Relaxed structures: Cu2MnSiSe4

One point defect at a time was put into Cu2MnSiSe4: Cu vacancy; Li interstitial. The perfect cell has 32 atoms. Its lattice was held, and the atoms relaxed.

Cu2MnSiSe4 (I-42m), spin-polarized, relaxed in r2SCAN:
{"group": "I-42m", "cell": {"a": 5.64, "c": 10.89}, "sites": [["Cu", "4d", 0, 0.5, 0.25], ["Mn", "2a", 0, 0, 0], ["Se", "8i", 0.231, 0.231, 0.627], ["Si", "2b", 0, 0, 0.5]]}

Cu2MnSiSe4 (I-42m), spin-polarized, relaxed in r2SCAN+rVV10:
{"group": "I-42m", "cell": {"a": 5.619, "c": 10.826}, "sites": [["Cu", "4d", 0, 0.5, 0.25], ["Mn", "2a", 0, 0, 0], ["Se", "8i", 0.2315, 0.2315, 0.6273], ["Si", "2b", 0, 0, 0.5]]}

A neutral Cu vacancy in Cu2MnSiSe4 (I-42m), 32-atom cell, spin-polarized, relaxed in r2SCAN:
{"group": "I-4", "cell": {"a": 7.976, "c": 21.78}, "sites": [["Cu", "2a", 0, 0, 0], ["Cu", "2b", 0, 0, 0.5], ["Cu", "2c", 0, 0.5, 0.25], ["Cu", "4e", 0, 0, 0.2454], ["Cu", "4f", 0, 0.5, 0.5012], ["Mn", "8g", 0.2406, 0.7485, 0.8725], ["Se", "8g", 0.0154, 0.7488, 0.0617], ["Se", "8g", 0.0158, 0.2483, 0.3115], ["Se", "8g", 0.02, 0.7511, 0.5623], ["Se", "8g", 0.0256, 0.2607, 0.8091], ["Si", "8g", 0.2466, 0.7522, 0.1262]]}

A neutral Cu vacancy in Cu2MnSiSe4 (I-42m), 32-atom cell, spin-polarized, relaxed in PBEsol:
{"group": "I-4", "cell": {"a": 7.89, "c": 21.591}, "sites": [["Cu", "2a", 0, 0, 0], ["Cu", "2b", 0, 0, 0.5], ["Cu", "2c", 0, 0.5, 0.25], ["Cu", "4e", 0, 0, 0.2444], ["Cu", "4f", 0, 0.5, 0.5012], ["Mn", "8g", 0.2401, 0.7498, 0.8722], ["Se", "8g", 0.0111, 0.2475, 0.311], ["Se", "8g", 0.0115, 0.7489, 0.0616], ["Se", "8g", 0.0146, 0.7512, 0.5623], ["Se", "8g", 0.0217, 0.2642, 0.808], ["Si", "8g", 0.2473, 0.7522, 0.1265]]}

A neutral Cu vacancy in Cu2MnSiSe4 (I-42m), 32-atom cell, spin-polarized, relaxed in r2SCAN+rVV10:
{"group": "I-4", "cell": {"a": 7.946, "c": 21.652}, "sites": [["Cu", "2a", 0, 0, 0], ["Cu", "2b", 0, 0, 0.5], ["Cu", "2c", 0, 0.5, 0.25], ["Cu", "4e", 0, 0, 0.245], ["Cu", "4f", 0, 0.5, 0.501], ["Mn", "8g", 0.2396, 0.7485, 0.8722], ["Se", "8g", 0.0148, 0.248, 0.3113], ["Se", "8g", 0.0149, 0.749, 0.0618], ["Se", "8g", 0.0193, 0.751, 0.5622], ["Se", "8g", 0.0257, 0.2629, 0.8081], ["Si", "8g", 0.247, 0.7522, 0.1265]]}

A neutral Li interstitial in Cu2MnSiSe4 (I-42m), 32-atom cell, spin-polarized, relaxed in r2SCAN:
{"group": "F222", "cell": {"a": 11.28, "b": 11.28, "c": 21.78}, "sites": [["Cu", "8g", 0, 0, 0.1257], ["Cu", "8g", 0, 0, 0.3744], ["Cu", "8h", 0.25, 0.25, 0.1261], ["Cu", "8h", 0.25, 0.25, 0.6296], ["Li", "4a", 0, 0, 0], ["Mn", "8f", 0, 0.2412, 0.5], ["Mn", "8i", 0.25, 0.0017, 0.25], ["Se", "16k", 0.1157, 0.1341, 0.1867], ["Se", "16k", 0.1158, 0.1322, 0.6873], ["Se", "16k", 0.1334, 0.1164, 0.4349], ["Se", "16k", 0.1348, 0.12, 0.9368], ["Si", "8e", 0.2444, 0, 0.5], ["Si", "8j", 0.0004, 0.25, 0.75]]}

A neutral Li interstitial in Cu2MnSiSe4 (I-42m), 32-atom cell, spin-polarized, relaxed in PBEsol:
{"group": "F222", "cell": {"a": 11.159, "b": 11.159, "c": 21.591}, "sites": [["Cu", "8g", 0, 0, 0.1248], ["Cu", "8g", 0, 0, 0.3748], ["Cu", "8h", 0.25, 0.25, 0.1261], ["Cu", "8h", 0.25, 0.25, 0.6303], ["Li", "4a", 0, 0, 0], ["Mn", "8f", 0, 0.2443, 0.5], ["Mn", "8i", 0.25, 0.002, 0.25], ["Se", "16k", 0.1176, 0.1295, 0.6873], ["Se", "16k", 0.1178, 0.1317, 0.1862], ["Se", "16k", 0.1309, 0.1192, 0.435], ["Se", "16k", 0.1347, 0.1218, 0.9364], ["Si", "8e", 0.2434, 0, 0.5], ["Si", "8j", 0, 0.25, 0.25]]}

A neutral Li interstitial in Cu2MnSiSe4 (I-42m), 32-atom cell, spin-polarized, relaxed in r2SCAN+rVV10:
{"group": "F222", "cell": {"a": 11.237, "b": 11.237, "c": 21.652}, "sites": [["Cu", "8g", 0, 0, 0.1255], ["Cu", "8g", 0, 0, 0.3744], ["Cu", "8h", 0.25, 0.25, 0.1261], ["Cu", "8h", 0.25, 0.25, 0.6296], ["Li", "4a", 0, 0, 0], ["Mn", "8f", 0, 0.2415, 0.5], ["Mn", "8i", 0.25, 0.0018, 0.25], ["Se", "16k", 0.116, 0.1338, 0.1865], ["Se", "16k", 0.1161, 0.1318, 0.6872], ["Se", "16k", 0.1333, 0.1166, 0.4348], ["Se", "16k", 0.1349, 0.1203, 0.9367], ["Si", "8e", 0.2444, 0, 0.5], ["Si", "8j", 0.0004, 0.25, 0.75]]}
